Relaxed structures: NbMo2ReS8

In NbMo2ReS8, one S atom in 16 (next to 1 Mo and 2 Re) was replaced by P, As or Se. All runs used one cell of 24 atoms, in which the atoms and the lattice relaxed.

NbMo2ReS8 (Pmm2), relaxed in r2SCAN+D3(BJ):
{"group": "Pmm2", "cell": {"a": 3.233, "b": 11.96, "c": 5.558}, "sites": [["Mo", "1a", 0, 0, 0.335], ["Mo", "1b", 0, 0.5, 0.671], ["Nb", "1c", 0.5, 0, 0.8316], ["Re", "1d", 0.5, 0.5, 0.1631], ["S", "2g", 0, 0.1312, 0.6626], ["S", "2g", 0, 0.3751, 0.3292], ["S", "2h", 0.5, 0.1289, 0.1719], ["S", "2h", 0.5, 0.3717, 0.8359]]}

NbMo2ReS8 (Pmm2), relaxed in rVV10:
{"group": "Pmm2", "cell": {"a": 3.279, "b": 12.065, "c": 5.64}, "sites": [["Mo", "1a", 0, 0, 0.3348], ["Mo", "1b", 0, 0.5, 0.6713], ["Nb", "1c", 0.5, 0, 0.8318], ["Re", "1d", 0.5, 0.5, 0.1627], ["S", "2g", 0, 0.1318, 0.6628], ["S", "2g", 0, 0.374, 0.3296], ["S", "2h", 0.5, 0.1297, 0.1717], ["S", "2h", 0.5, 0.3708, 0.8356]]}

NbMo2ReS8 (Pmm2), relaxed in HSE06+D3(BJ):
{"group": "Pmm2", "cell": {"a": 3.162, "b": 11.514, "c": 5.456}, "sites": [["Mo", "1a", 0, 0, 0.334], ["Mo", "1b", 0, 0.5, 0.6705], ["Nb", "1c", 0.5, 0, 0.8321], ["Re", "1d", 0.5, 0.5, 0.164], ["S", "2g", 0, 0.1363, 0.6617], ["S", "2g", 0, 0.3691, 0.3308], ["S", "2h", 0.5, 0.1339, 0.1714], ["S", "2h", 0.5, 0.3665, 0.8359]]}

P substituting for S (next to 1 Mo and 2 Re) in NbMo2ReS8 (Pmm2), 1 in 16, relaxed in r2SCAN+D3(BJ):
24
Lattice="-3.2017 -0.0005 -5.5469 3.2017 -0.0005 -5.5469 0 -12.0407 -0.001" pbc="T T T"
P 0 -7.611 -9.255
S 0 -4.488 -9.262
Mo 0 -12.038 -9.238
S 0 -10.461 -7.427
Mo 0 -6.006 -7.403
S 0 -1.576 -7.424
Nb -1.599 -12.036 -6.487
Nb 1.599 -12.036 -6.487
S -1.617 -4.482 -6.46
S 1.617 -4.482 -6.46
S -1.593 -7.562 -6.447
S 1.593 -7.562 -6.447
S -1.604 -10.489 -4.6
S 1.604 -10.489 -4.6
Re -1.619 -6.013 -4.621
Re 1.619 -6.013 -4.621
S -1.601 -1.546 -4.599
S 1.601 -1.546 -4.599
Mo 0 -12.035 -3.693
S 0 -7.539 -3.721
S 0 -4.507 -3.701
S 0 -10.461 -1.877
S 0 -1.571 -1.877
Mo 0 -6.032 -1.836

P substituting for S (next to 1 Mo and 2 Re) in NbMo2ReS8 (Pmm2), 1 in 16, relaxed in rVV10:
24
Lattice="-3.2478 -0.0002 -5.6265 3.2478 -0.0002 -5.6265 0 -12.1631 -0.0005" pbc="T T T"
P 0 -7.697 -9.384
S 0 -4.518 -9.391
Mo 0 0 -9.371
S 0 -10.564 -7.532
Mo 0 -6.064 -7.509
S 0 -1.599 -7.529
Nb -1.623 -12.161 -6.579
Nb 1.623 -12.161 -6.579
S -1.641 -4.516 -6.553
S 1.641 -4.516 -6.553
S -1.616 -7.644 -6.541
S 1.616 -7.644 -6.541
S -1.626 -10.591 -4.667
S 1.626 -10.591 -4.667
Re -1.646 -6.073 -4.686
Re 1.646 -6.073 -4.686
S -1.623 -1.571 -4.667
S 1.623 -1.571 -4.667
S 0 -7.622 -3.774
S 0 -4.541 -3.753
Mo 0 -12.16 -3.746
S 0 -10.564 -1.903
Mo 0 -6.092 -1.862
S 0 -1.595 -1.904

P substituting for S (next to 1 Mo and 2 Re) in NbMo2ReS8 (Pmm2), 1 in 16, relaxed in HSE06+D3(BJ):
24
Lattice="-3.1312 -0.0021 -5.4323 3.1312 -0.0021 -5.4323 0 -11.5823 -0.0045" pbc="T T T"
Mo 0 -11.577 -9.055
P 0 -7.416 -9.059
S 0 -4.258 -9.069
S 0 -9.996 -7.283
S 0 -1.575 -7.273
Mo 0 -5.786 -7.248
Nb -1.564 -11.573 -6.354
Nb 1.564 -11.573 -6.354
S -1.559 -7.347 -6.317
S 1.559 -7.347 -6.317
S -1.582 -4.251 -6.33
S 1.582 -4.251 -6.33
S -1.57 -10.024 -4.51
S 1.57 -10.024 -4.51
Re -1.574 -5.791 -4.525
Re 1.574 -5.791 -4.525
S -1.565 -1.542 -4.505
S 1.565 -1.542 -4.505
Mo 0 -11.57 -3.624
S 0 -7.333 -3.637
S 0 -4.266 -3.618
S 0 -9.996 -1.845
Mo 0 -5.807 -1.803
S 0 -1.567 -1.842

As substituting for S (next to 1 Mo and 2 Re) in NbMo2ReS8 (Pmm2), 1 in 16, relaxed in r2SCAN+D3(BJ):
24
Lattice="-3.2052 -0.0014 -5.5541 3.2052 -0.0014 -5.5541 0 -12.0735 -0.0028" pbc="T T T"
As 0 -7.761 -9.263
S 0 -4.523 -9.277
Mo 0 -0.002 -9.252
S 0 -10.5 -7.439
Mo 0 -6.008 -7.392
S 0 -1.579 -7.436
S -1.596 -7.562 -6.454
S 1.596 -7.562 -6.454
S -1.619 -4.478 -6.47
S 1.619 -4.478 -6.47
Nb -1.603 -0.001 -6.496
Nb 1.603 -0.001 -6.496
S -1.603 -10.529 -4.611
S 1.603 -10.529 -4.611
Re -1.595 -6.009 -4.637
Re 1.595 -6.009 -4.637
S -1.602 -1.549 -4.606
S 1.602 -1.549 -4.606
Mo 0 -12.072 -3.7
S 0 -7.541 -3.721
S 0 -4.498 -3.699
S 0 -10.496 -1.884
S 0 -1.574 -1.882
Mo 0 -6.031 -1.838

As substituting for S (next to 1 Mo and 2 Re) in NbMo2ReS8 (Pmm2), 1 in 16, relaxed in rVV10:
24
Lattice="-3.2516 -0.0016 -5.6341 3.2516 -0.0016 -5.6341 0 -12.2035 -0.0033" pbc="T T T"
As 0 -7.865 -9.394
S 0 -4.558 -9.408
Mo 0 -0.007 -9.387
S 0 -10.614 -7.546
Mo 0 -6.066 -7.496
S 0 -1.604 -7.542
S -1.643 -4.513 -6.565
S 1.643 -4.513 -6.565
Nb -1.627 -0.005 -6.589
Nb 1.627 -0.005 -6.589
S -1.619 -7.647 -6.549
S 1.619 -7.647 -6.549
S -1.626 -10.64 -4.68
S 1.626 -10.64 -4.68
Re -1.619 -6.069 -4.704
Re 1.619 -6.069 -4.704
S -1.625 -1.576 -4.675
S 1.625 -1.576 -4.675
S 0 -7.625 -3.772
S 0 -4.532 -3.75
Mo 0 -0.003 -3.751
S 0 -10.608 -1.911
Mo 0 -6.092 -1.863
S 0 -1.6 -1.908

As substituting for S (next to 1 Mo and 2 Re) in NbMo2ReS8 (Pmm2), 1 in 16, relaxed in HSE06+D3(BJ):
24
Lattice="-3.1366 -0.0012 -5.4419 3.1366 -0.0012 -5.4419 0 -11.6377 -0.0026" pbc="T T T"
Mo 0 -11.635 -9.071
As 0 -7.575 -9.069
S 0 -4.294 -9.085
S 0 -10.057 -7.292
S 0 -1.575 -7.288
Mo 0 -5.796 -7.246
Nb -1.569 -11.632 -6.365
Nb 1.569 -11.632 -6.365
S -1.561 -7.355 -6.325
S 1.561 -7.355 -6.325
S -1.585 -4.261 -6.341
S 1.585 -4.261 -6.341
S -1.569 -10.086 -4.518
S 1.569 -10.086 -4.518
Re -1.56 -5.796 -4.539
Re 1.56 -5.796 -4.539
S -1.567 -1.543 -4.514
S 1.567 -1.543 -4.514
Mo 0 -11.628 -3.627
S 0 -7.339 -3.641
S 0 -4.274 -3.618
S 0 -10.052 -1.847
Mo 0 -5.818 -1.803
S 0 -1.57 -1.847

Se substituting for S (next to 1 Mo and 2 Re) in NbMo2ReS8 (Pmm2), 1 in 16, relaxed in r2SCAN+D3(BJ):
24
Lattice="-3.2354 -0.0014 -5.5669 3.2354 -0.0014 -5.5669 0 -12.0018 -0.003" pbc="T T T"
Se 0 -7.634 -9.321
S 0 -4.544 -9.332
Mo 0 -0.004 -9.273
S 0 -10.438 -7.452
S 0 -1.572 -7.45
Mo 0 -5.983 -7.389
S -1.615 -7.51 -6.477
S 1.615 -7.51 -6.477
S -1.618 -4.453 -6.478
S 1.618 -4.453 -6.478
Nb -1.618 -0.004 -6.509
Nb 1.618 -0.004 -6.509
S -1.615 -10.466 -4.618
S 1.615 -10.466 -4.618
Re -1.531 -5.984 -4.646
Re 1.531 -5.984 -4.646
S -1.617 -1.544 -4.613
S 1.617 -1.544 -4.613
S 0 -7.523 -3.705
S 0 -4.441 -3.702
Mo 0 -0.003 -3.703
S 0 -10.434 -1.885
Mo 0 -5.984 -1.86
S 0 -1.57 -1.881

Se substituting for S (next to 1 Mo and 2 Re) in NbMo2ReS8 (Pmm2), 1 in 16, relaxed in HSE06+D3(BJ):
24
Lattice="-3.1619 -0.0012 -5.4637 3.1619 -0.0012 -5.4637 0 -11.5432 -0.0026" pbc="T T T"
Se 0 -7.433 -9.125
S 0 -4.284 -9.135
Mo 0 -0.002 -9.106
S 0 -9.978 -7.317
Mo 0 -5.756 -7.254
S 0 -1.57 -7.317
S -1.579 -7.291 -6.358
S 1.579 -7.291 -6.358
S -1.583 -4.219 -6.361
S 1.583 -4.219 -6.361
Nb -1.582 -0.002 -6.385
Nb 1.582 -0.002 -6.385
Re -1.528 -5.755 -4.564
Re 1.528 -5.755 -4.564
S -1.577 -10.006 -4.535
S 1.577 -10.006 -4.535
S -1.58 -1.541 -4.53
S 1.58 -1.541 -4.53
S 0 -7.289 -3.64
S 0 -4.22 -3.636
Mo 0 0 -3.639
S 0 -9.972 -1.854
S 0 -1.569 -1.852
Mo 0 -5.757 -1.817
